Relaxed structures: AlIn2N3

In AlIn2N3, every In atom was replaced by B, Sc or Ga. Each began in the structure of AlIn2N3, and the atoms and the lattice relaxed within its symmetry.

AlGa2N3 (Cmc21), relaxed in PBEsol (VASP):
{"group": "Cmc2_1", "cell": {"a": 9.471, "b": 5.465, "c": 5.127}, "sites": [["Al", "4a", 0, 0.1648, 0.001], ["Ga", "8b", 0.1657, 0.3322, 0.5013], ["N", "4a", 0, 0.1589, 0.3713], ["N", "8b", 0.163, 0.3298, 0.8825]]}

AlGa2N3 (Cmc21), held on the lattice of AlIn2N3, relaxed in PBEsol (VASP):
{"group": "Cmc2_1", "cell": {"a": 10.19, "b": 5.864, "c": 5.446}, "sites": [["Al", "4a", 0, 0.1647, 0.4991], ["Ga", "8b", 0.1658, 0.3324, 0.999], ["N", "4a", 0, 0.1581, 0.1285], ["N", "8b", 0.1625, 0.3291, 0.6172]]}
